Relaxed structures: BaPdPb3

In BaPdPb3, every Pd atom was replaced by Ni, Rh or Pt. Each began in the structure of BaPdPb3, and the atoms and the lattice relaxed within its symmetry.

BaPdPb3 (I4mm), relaxed in PBEsol (our DFT code):
{"group": "I4mm", "cell": {"a": 5.038, "c": 11.469}, "sites": [["Ba", "2a", 0, 0, 0.9943], ["Pb", "2a", 0, 0, 0.4132], ["Pb", "4b", 0, 0.5, 0.2433], ["Pd", "2a", 0, 0, 0.6469]]}

BaPdPb3 (I4mm), relaxed in LDA (VASP):
{"group": "I4mm", "cell": {"a": 4.99, "c": 11.335}, "sites": [["Ba", "2a", 0, 0, 0.994], ["Pb", "2a", 0, 0, 0.4132], ["Pb", "4b", 0, 0.5, 0.2433], ["Pd", "2a", 0, 0, 0.6472]]}

BaPdPb3 (I4mm), relaxed in BEEF-vdW (VASP):
{"group": "I4mm", "cell": {"a": 5.186, "c": 11.899}, "sites": [["Ba", "2a", 0, 0, 0.9959], ["Pb", "2a", 0, 0, 0.4129], ["Pb", "4b", 0, 0.5, 0.2437], ["Pd", "2a", 0, 0, 0.6448]]}

BaPdPb3 (I4mm), relaxed in HSE06 (our DFT code):
{"group": "I4mm", "cell": {"a": 5.082, "c": 11.602}, "sites": [["Ba", "2a", 0, 0, 0.9954], ["Pb", "2a", 0, 0, 0.412], ["Pb", "4b", 0, 0.5, 0.2436], ["Pd", "2a", 0, 0, 0.6464]]}

BaPdPb3 (I4mm), relaxed in vdW-DF-C09 (SIESTA):
{"group": "I4mm", "cell": {"a": 5.063, "c": 11.547}, "sites": [["Ba", "2a", 0, 0, 0.9959], ["Pb", "2a", 0, 0, 0.4126], ["Pb", "4b", 0, 0.5, 0.2435], ["Pd", "2a", 0, 0, 0.6457]]}

BaNiPb3 (I4mm), relaxed in LDA (VASP):
{"group": "I4mm", "cell": {"a": 4.911, "c": 10.942}, "sites": [["Ba", "2a", 0, 0, 0.9886], ["Ni", "2a", 0, 0, 0.6547], ["Pb", "2a", 0, 0, 0.4232], ["Pb", "4b", 0, 0.5, 0.2372]]}

BaNiPb3 (I4mm), relaxed in BEEF-vdW (VASP):
{"group": "I4mm", "cell": {"a": 5.116, "c": 11.43}, "sites": [["Ba", "2a", 0, 0, 0.9889], ["Ni", "2a", 0, 0, 0.6537], ["Pb", "2a", 0, 0, 0.4233], ["Pb", "4b", 0, 0.5, 0.2376]]}

BaNiPb3 (I4mm), relaxed in HSE06 (our DFT code):
{"group": "I4mm", "cell": {"a": 4.989, "c": 11.24}, "sites": [["Ba", "2a", 0, 0, 0.9884], ["Ni", "2a", 0, 0, 0.6544], ["Pb", "2a", 0, 0, 0.4228], ["Pb", "4b", 0, 0.5, 0.2377]]}

BaNiPb3 (I4mm), relaxed in vdW-DF-C09 (SIESTA):
{"group": "I4mm", "cell": {"a": 4.976, "c": 11.121}, "sites": [["Ba", "2a", 0, 0, 0.9887], ["Ni", "2a", 0, 0, 0.6541], ["Pb", "2a", 0, 0, 0.4235], ["Pb", "4b", 0, 0.5, 0.2374]]}

BaRhPb3 (I4mm), relaxed in PBEsol (our DFT code):
{"group": "I4mm", "cell": {"a": 5.018, "c": 11.275}, "sites": [["Ba", "2a", 0, 0, 0.9918], ["Pb", "2a", 0, 0, 0.4185], ["Pb", "4b", 0, 0.5, 0.2403], ["Rh", "2a", 0, 0, 0.6501]]}

BaRhPb3 (I4mm), relaxed in LDA (VASP):
{"group": "I4mm", "cell": {"a": 4.973, "c": 11.154}, "sites": [["Ba", "2a", 0, 0, 0.9918], ["Pb", "2a", 0, 0, 0.4179], ["Pb", "4b", 0, 0.5, 0.2406], ["Rh", "2a", 0, 0, 0.6502]]}

BaRhPb3 (I4mm), relaxed in BEEF-vdW (VASP):
{"group": "I4mm", "cell": {"a": 5.163, "c": 11.618}, "sites": [["Ba", "2a", 0, 0, 0.9926], ["Pb", "2a", 0, 0, 0.4191], ["Pb", "4b", 0, 0.5, 0.2401], ["Rh", "2a", 0, 0, 0.6492]]}

BaRhPb3 (I4mm), relaxed in HSE06 (our DFT code):
{"group": "I4mm", "cell": {"a": 5.057, "c": 11.319}, "sites": [["Ba", "2a", 0, 0, 0.9916], ["Pb", "2a", 0, 0, 0.4191], ["Pb", "4b", 0, 0.5, 0.2397], ["Rh", "2a", 0, 0, 0.651]]}

BaRhPb3 (I4mm), relaxed in vdW-DF-C09 (SIESTA):
{"group": "I4mm", "cell": {"a": 5.05, "c": 11.323}, "sites": [["Ba", "2a", 0, 0, 0.9929], ["Pb", "2a", 0, 0, 0.4174], ["Pb", "4b", 0, 0.5, 0.2406], ["Rh", "2a", 0, 0, 0.6494]]}

BaPtPb3 (I4mm), relaxed in PBEsol (our DFT code):
{"group": "I4mm", "cell": {"a": 5.042, "c": 11.49}, "sites": [["Ba", "2a", 0, 0, 0.9944], ["Pb", "2a", 0, 0, 0.4128], ["Pb", "4b", 0, 0.5, 0.2441], ["Pt", "2a", 0, 0, 0.6456]]}

BaPtPb3 (I4mm), relaxed in LDA (VASP):
{"group": "I4mm", "cell": {"a": 5.0, "c": 11.368}, "sites": [["Ba", "2a", 0, 0, 0.9941], ["Pb", "2a", 0, 0, 0.4123], ["Pb", "4b", 0, 0.5, 0.2444], ["Pt", "2a", 0, 0, 0.6457]]}

BaPtPb3 (I4mm), relaxed in BEEF-vdW (VASP):
{"group": "I4mm", "cell": {"a": 5.175, "c": 11.938}, "sites": [["Ba", "2a", 0, 0, 0.9972], ["Pb", "2a", 0, 0, 0.4128], ["Pb", "4b", 0, 0.5, 0.2441], ["Pt", "2a", 0, 0, 0.6428]]}

BaPtPb3 (I4mm), relaxed in HSE06 (our DFT code):
{"group": "I4mm", "cell": {"a": 5.088, "c": 11.53}, "sites": [["Ba", "2a", 0, 0, 0.9943], ["Pb", "2a", 0, 0, 0.4124], ["Pb", "4b", 0, 0.5, 0.2438], ["Pt", "2a", 0, 0, 0.6467]]}

BaPtPb3 (I4mm), relaxed in vdW-DF-C09 (SIESTA):
{"group": "I4mm", "cell": {"a": 5.067, "c": 11.56}, "sites": [["Ba", "2a", 0, 0, 0.996], ["Pb", "2a", 0, 0, 0.4118], ["Pb", "4b", 0, 0.5, 0.2444], ["Pt", "2a", 0, 0, 0.6444]]}

BaNiPb3 (I4mm), held on the lattice of BaPdPb3, relaxed in r2SCAN (our DFT code):
{"group": "I4mm", "cell": {"a": 5.093, "c": 11.589}, "sites": [["Ba", "2a", 0, 0, 0.9875], ["Ni", "2a", 0, 0, 0.653], ["Pb", "2a", 0, 0, 0.4241], ["Pb", "4b", 0, 0.5, 0.2382]]}

BaNiPb3 (I4mm), held on the lattice of BaPdPb3, relaxed in PBEsol (our DFT code):
{"group": "I4mm", "cell": {"a": 5.038, "c": 11.47}, "sites": [["Ba", "2a", 0, 0, 0.9876], ["Ni", "2a", 0, 0, 0.6532], ["Pb", "2a", 0, 0, 0.4245], ["Pb", "4b", 0, 0.5, 0.2379]]}

BaNiPb3 (I4mm), held on the lattice of BaPdPb3, relaxed in LDA (VASP):
{"group": "I4mm", "cell": {"a": 4.989, "c": 11.334}, "sites": [["Ba", "2a", 0, 0, 0.9874], ["Ni", "2a", 0, 0, 0.6537], ["Pb", "2a", 0, 0, 0.4247], ["Pb", "4b", 0, 0.5, 0.2376]]}

BaNiPb3 (I4mm), held on the lattice of BaPdPb3, relaxed in BEEF-vdW (VASP):
{"group": "I4mm", "cell": {"a": 5.188, "c": 11.885}, "sites": [["Ba", "2a", 0, 0, 0.9882], ["Ni", "2a", 0, 0, 0.6517], ["Pb", "2a", 0, 0, 0.4246], ["Pb", "4b", 0, 0.5, 0.2383]]}

BaNiPb3 (I4mm), held on the lattice of BaPdPb3, relaxed in HSE06 (our DFT code):
{"group": "I4mm", "cell": {"a": 5.084, "c": 11.589}, "sites": [["Ba", "2a", 0, 0, 0.9875], ["Ni", "2a", 0, 0, 0.6543], ["Pb", "2a", 0, 0, 0.4234], ["Pb", "4b", 0, 0.5, 0.2379]]}

BaNiPb3 (I4mm), held on the lattice of BaPdPb3, relaxed in vdW-DF-C09 (SIESTA):
{"group": "I4mm", "cell": {"a": 5.065, "c": 11.54}, "sites": [["Ba", "2a", 0, 0, 0.9878], ["Ni", "2a", 0, 0, 0.6529], ["Pb", "2a", 0, 0, 0.4254], ["Pb", "4b", 0, 0.5, 0.2374]]}
